Relaxed structures: CoSi

In CoSi, one Co atom in 16 was replaced by V, Nb or W. All runs used one cell of 32 atoms, in which the atoms and the lattice relaxed.

V substituting for Co in CoSi (P213), 1 in 16, spin-polarized, relaxed in r2SCAN:
{"group": "R3", "cell": {"a": 12.446, "c": 7.688}, "sites": [["Co", "9b", 0.0143, 0.6326, 0.1322], ["Co", "9b", 0.0144, 0.1336, 0.1299], ["Co", "9b", 0.0374, 0.2145, 0.4672], ["Co", "9b", 0.1659, 0.3339, 0.9387], ["Co", "9b", 0.1803, 0.4639, 0.4621], ["Si", "3a", 0, 0, 0.9143], ["Si", "9b", 0.0517, 0.3545, 0.6988], ["Si", "9b", 0.0563, 0.8498, 0.7033], ["Si", "9b", 0.1368, 0.1154, 0.3565], ["Si", "9b", 0.1455, 0.6973, 0.6977], ["Si", "9b", 0.1667, 0.8314, 0.239], ["V", "3a", 0, 0, 0.6093]]}

V substituting for Co in CoSi (P213), 1 in 16, spin-polarized, relaxed in PBEsol (doubtful):
{"group": "R3", "cell": {"a": 12.457, "c": 7.669}, "sites": [["Co", "9b", 0.0135, 0.6322, 0.1317], ["Co", "9b", 0.0144, 0.1334, 0.1304], ["Co", "9b", 0.0377, 0.2149, 0.4676], ["Co", "9b", 0.1666, 0.3341, 0.9385], ["Co", "9b", 0.1785, 0.462, 0.461], ["Si", "3a", 0, 0, 0.9136], ["Si", "9b", 0.0523, 0.3554, 0.6986], ["Si", "9b", 0.0557, 0.8509, 0.7025], ["Si", "9b", 0.1365, 0.1145, 0.3583], ["Si", "9b", 0.1455, 0.6976, 0.6975], ["Si", "9b", 0.1663, 0.8315, 0.239], ["V", "3a", 0, 0, 0.6111]]}

V substituting for Co in CoSi (P213), 1 in 16, spin-polarized, relaxed in r2SCAN+rVV10:
{"group": "R3", "cell": {"a": 12.424, "c": 7.672}, "sites": [["Co", "9b", 0.0144, 0.6328, 0.1323], ["Co", "9b", 0.0146, 0.1337, 0.1301], ["Co", "9b", 0.0372, 0.2144, 0.4672], ["Co", "9b", 0.1658, 0.3338, 0.9384], ["Co", "9b", 0.1805, 0.4641, 0.4621], ["Si", "3a", 0, 0, 0.9145], ["Si", "9b", 0.0517, 0.3545, 0.6987], ["Si", "9b", 0.0562, 0.8498, 0.7033], ["Si", "9b", 0.137, 0.1157, 0.3566], ["Si", "9b", 0.1456, 0.6973, 0.6977], ["Si", "9b", 0.1667, 0.8314, 0.239], ["V", "3a", 0, 0, 0.6092]]}

Nb substituting for Co in CoSi (P213), 1 in 16, relaxed in r2SCAN:
{"group": "R3", "cell": {"a": 12.528, "c": 7.734}, "sites": [["Co", "9b", 0.0134, 0.6317, 0.132], ["Co", "9b", 0.0148, 0.1347, 0.1306], ["Co", "9b", 0.0379, 0.216, 0.465], ["Co", "9b", 0.1668, 0.8327, 0.9396], ["Co", "9b", 0.1754, 0.4582, 0.4638], ["Nb", "3a", 0, 0, 0.6118], ["Si", "3a", 0, 0, 0.9218], ["Si", "9b", 0.0516, 0.3557, 0.6998], ["Si", "9b", 0.0599, 0.8486, 0.7047], ["Si", "9b", 0.1397, 0.1185, 0.3508], ["Si", "9b", 0.1457, 0.6975, 0.697], ["Si", "9b", 0.1675, 0.83, 0.2387]]}

Nb substituting for Co in CoSi (P213), 1 in 16, relaxed in PBEsol:
{"group": "R3", "cell": {"a": 12.531, "c": 7.73}, "sites": [["Co", "9b", 0.0136, 0.632, 0.1321], ["Co", "9b", 0.0148, 0.1348, 0.1307], ["Co", "9b", 0.0382, 0.216, 0.4653], ["Co", "9b", 0.1669, 0.8328, 0.9394], ["Co", "9b", 0.1759, 0.4589, 0.4634], ["Nb", "3a", 0, 0, 0.6112], ["Si", "3a", 0, 0, 0.9216], ["Si", "9b", 0.0515, 0.3557, 0.6993], ["Si", "9b", 0.0595, 0.8487, 0.7047], ["Si", "9b", 0.1396, 0.118, 0.3516], ["Si", "9b", 0.1456, 0.6974, 0.6968], ["Si", "9b", 0.1675, 0.8302, 0.2391]]}

Nb substituting for Co in CoSi (P213), 1 in 16, relaxed in r2SCAN+rVV10:
{"group": "R3", "cell": {"a": 12.503, "c": 7.72}, "sites": [["Co", "9b", 0.0136, 0.6318, 0.1321], ["Co", "9b", 0.0149, 0.1348, 0.1307], ["Co", "9b", 0.0379, 0.2162, 0.4652], ["Co", "9b", 0.1669, 0.8327, 0.9394], ["Co", "9b", 0.1757, 0.4585, 0.464], ["Nb", "3a", 0, 0, 0.6115], ["Si", "3a", 0, 0, 0.9217], ["Si", "9b", 0.0516, 0.3556, 0.6999], ["Si", "9b", 0.0598, 0.8485, 0.7047], ["Si", "9b", 0.1395, 0.1184, 0.3509], ["Si", "9b", 0.1458, 0.6975, 0.697], ["Si", "9b", 0.1675, 0.83, 0.2386]]}

W substituting for Co in CoSi (P213), 1 in 16, relaxed in r2SCAN:
{"group": "R3", "cell": {"a": 12.527, "c": 7.674}, "sites": [["Co", "9b", 0.0122, 0.6315, 0.1307], ["Co", "9b", 0.0141, 0.1334, 0.1323], ["Co", "9b", 0.0375, 0.2178, 0.4652], ["Co", "9b", 0.1658, 0.8321, 0.9387], ["Co", "9b", 0.1746, 0.4576, 0.4621], ["Si", "3a", 0, 0, 0.9216], ["Si", "9b", 0.0528, 0.3566, 0.6998], ["Si", "9b", 0.0581, 0.8502, 0.6995], ["Si", "9b", 0.1394, 0.1177, 0.3583], ["Si", "9b", 0.1461, 0.6978, 0.6968], ["Si", "9b", 0.1659, 0.8312, 0.2383], ["W", "3a", 0, 0, 0.6133]]}

W substituting for Co in CoSi (P213), 1 in 16, relaxed in PBEsol:
{"group": "R3", "cell": {"a": 12.531, "c": 7.673}, "sites": [["Co", "9b", 0.0124, 0.6318, 0.6307], ["Co", "9b", 0.0141, 0.1335, 0.6323], ["Co", "9b", 0.0376, 0.2177, 0.9652], ["Co", "9b", 0.1659, 0.8322, 0.4386], ["Co", "9b", 0.175, 0.4582, 0.9622], ["Si", "3a", 0, 0, 0.4215], ["Si", "9b", 0.0525, 0.3566, 0.1993], ["Si", "9b", 0.058, 0.8503, 0.2], ["Si", "9b", 0.1394, 0.1173, 0.8583], ["Si", "9b", 0.1459, 0.6976, 0.1965], ["Si", "9b", 0.1661, 0.8313, 0.7387], ["W", "3a", 0, 0, 0.1128]]}

W substituting for Co in CoSi (P213), 1 in 16, relaxed in r2SCAN+rVV10:
{"group": "R3", "cell": {"a": 12.503, "c": 7.659}, "sites": [["Co", "9b", 0.0124, 0.6316, 0.1307], ["Co", "9b", 0.0143, 0.1336, 0.1324], ["Co", "9b", 0.0374, 0.2179, 0.4652], ["Co", "9b", 0.1658, 0.8322, 0.9385], ["Co", "9b", 0.1749, 0.4579, 0.4623], ["Si", "3a", 0, 0, 0.9215], ["Si", "9b", 0.0527, 0.3565, 0.6998], ["Si", "9b", 0.0581, 0.8501, 0.6996], ["Si", "9b", 0.1393, 0.1177, 0.3583], ["Si", "9b", 0.1461, 0.6978, 0.6968], ["Si", "9b", 0.1659, 0.8312, 0.2383], ["W", "3a", 0, 0, 0.6131]]}
